Relaxed structures: HfTiN2

Films of HfTiN2 with (110) faces were cut to different thicknesses. Each has the bulk's composition, and bare surfaces. Indices refer to the conventional cell of the ordered crystal (P4/mmm). On the cubic axes of the simpler crystal in which Ti and Hf aren't told apart, (110) is of the type {100}. The in-plane lattice was held at the bulk's, and all atoms relaxed.

The (110) surface of HfTiN2 (P4/mmm), 4.4 Å film, relaxed in PBE (VASP):
8
Lattice="4.4087 0 0 0 4.4192 0 0 0 15.2096" pbc="T T F"
N 2.204 2.21 6.422
Hf 0 2.21 6.512
N 0 0 6.556
Ti 2.204 0 6.669
Ti 2.204 2.21 8.541
Hf 0 0 8.698
N 0 2.21 8.654
N 2.204 0 8.788

The (110) surface of HfTiN2 (P4/mmm), 6.6 Å film, relaxed in PBE (VASP):
12
Lattice="4.4087 0 0 0 4.4192 0 0 0 17.4192" pbc="T T F"
N 0 0 6.423
N 2.204 2.21 6.435
Hf 0 2.21 6.583
Ti 2.204 0 6.702
Hf 0 0 8.71
N 2.204 0 8.71
N 0 2.21 8.71
Ti 2.204 2.21 8.71
Ti 2.204 0 10.717
Hf 0 2.21 10.836
N 0 0 10.996
N 2.204 2.21 10.984

The (110) surface of HfTiN2 (P4/mmm), 8.8 Å film, relaxed in PBE (VASP):
16
Lattice="4.4087 0 0 0 4.4192 0 0 0 19.6288" pbc="T T F"
N 0 0 6.44
N 2.204 2.21 6.512
Hf 0 2.21 6.564
Ti 2.204 0 6.711
N 0 2.21 8.637
Hf 0 0 8.74
N 2.204 0 8.704
Ti 2.204 2.21 8.807
Ti 2.204 0 10.822
Hf 0 2.21 10.889
N 2.204 2.21 10.925
N 0 0 10.992
Ti 2.204 2.21 12.918
Hf 0 0 13.065
N 2.204 0 13.117
N 0 2.21 13.189
